Relaxed structures: CoPd2Ni

The amount of Cu in CoPd2Ni was varied, by putting it in place of one Co atom in cells of 32 and 16 atoms. In each cell the atoms and the lattice relaxed.

CoPd2Ni (P4/mmm), spin-polarized, relaxed in PBE (Quantum ESPRESSO):
{"group": "P4/mmm", "cell": {"a": 3.826, "c": 3.64}, "sites": [["Co", "1c", 0.5, 0.5, 0], ["Ni", "1a", 0, 0, 0], ["Pd", "2e", 0, 0.5, 0.5]]}

Cu substituting for Co in CoPd2Ni (P4/mmm), 12.5% Cu, spin-polarized, relaxed in PBE (Quantum ESPRESSO):
{"group": "I4/mmm", "cell": {"a": 7.668, "c": 14.522}, "sites": [["Co", "2b", 0, 0, 0.5], ["Co", "4c", 0, 0.5, 0], ["Co", "4d", 0, 0.5, 0.25], ["Co", "4e", 0, 0, 0.2489], ["Cu", "2a", 0, 0, 0], ["Ni", "8f", 0.25, 0.25, 0.25], ["Ni", "8h", 0.2458, 0.2458, 0.5], ["Pd", "16n", 0, 0.2499, 0.3743], ["Pd", "16n", 0, 0.2512, 0.1251]]}

Cu substituting for Co in CoPd2Ni (P4/mmm), 25% Cu, spin-polarized, relaxed in PBE (Quantum ESPRESSO):
{"group": "I4/mmm", "cell": {"a": 7.677, "c": 7.256}, "sites": [["Co", "2a", 0, 0, 0], ["Co", "4c", 0, 0.5, 0], ["Cu", "2b", 0, 0, 0.5], ["Ni", "8h", 0.2458, 0.2458, 0], ["Pd", "16n", 0, 0.2511, 0.2505]]}
